Computed properties of Sc3OsRuAu (I4/mmm)

Sc3OsRuAu was built from Sc3Ru2Au (P4/mmm) by replacing 50% of the Ru by Os in an ordered pattern.

r2SCAN: meta-GGA DFT (our DFT code), gave the structure
HSE06: hybrid DFT (our DFT code), relaxed for itself
PBEsol: plane-wave DFT (our DFT code), relaxed for itself
PET-OMAD-S: machine-learned potential, relaxed for itself

Computing times, on virtual CPUs of a shared AMD EPYC server
Method | k-points | One run
r2SCAN (our DFT code) | 6×6×6 | 73 s on 1 CPU
r2SCAN (GPAW) | 6×6×6 | not given
PBEsol (our DFT code) | 6×6×6 | 64 s on 1 CPU
r2SCAN+SOC (our DFT code) | 6×6×6 | 2.1 min on 2 CPUs
SCAN+rVV10 (VASP) | 6×6×6 | not given
HSE06 (our DFT code) | 6×6×6 | 1.9 min on 8 CPUs
HSEsol (our DFT code) | 6×6×6 | 1.8 min on 8 CPUs
PET-OMAD-S | n/a | under 1 s on 1 CPU
PBEsol+DMFT (w2dynamics) | 8×8×8 | not given
One run is the wall time to compute the 12-atom cell from scratch, at fixed geometry with those k-points, plus any analysis of its bands, orbitals and charges, which differs between methods. DMFT's k-points and times are for primitive cells, which can have fewer atoms, and one run covers its bands and all the iterations of its loop.

HSE06 tends to make a metal's bands too wide and its moments too large, so a GGA is often nearer to measurement. The density of states is a broadened average over interpolated bands, and can be 20% or more from the value at the Fermi level itself.

Tetragonal, I4/mmm (No. 139), with a = 4.625 Å, c = 19.362 Å
Sc 4d (0, 1/2, 1/4), 8g (0, 1/2, 0.0916)
Os 4e (0, 0, 0.3331)
Ru 4e (0, 0, 0.1665)
Au 2b (0, 0, 1/2), 2a (0, 0, 0)

At 0 K, r2SCAN finds no imaginary vibration at the zone centre.

Property | r2SCAN | HSE06 | PBEsol | PET-OMAD-S
Formation energy (eV/atom) | −0.711 | −0.762 | −0.628 | −0.625
Volume per atom (Å³) | 17.26 | 17.25 | 16.82 | 16.82
Bulk modulus (GPa) | n/a | 145 | 150 | 136
Density of states within 0.4 eV of E_F (states/eV per atom) | 0.40 | 0.32 | 0.43 | n/a
Shear modulus (GPa) | n/a | 76 | 68 | 58
Debye temperature from elasticity (K) | n/a | 354 | 334 | 308

It has no band gap in r2SCAN. It has none in HSE06 or HSEsol either. Dynamical mean-field theory (PBEsol+DMFT in w2dynamics; U = 4.7 eV and J = 0.62 eV on Ru d) describes the paramagnet at 600 K. Such results depend on U and J. The paramagnet is a Fermi liquid. It has a mass enhancement of 1.0 and no large unscreened d moment.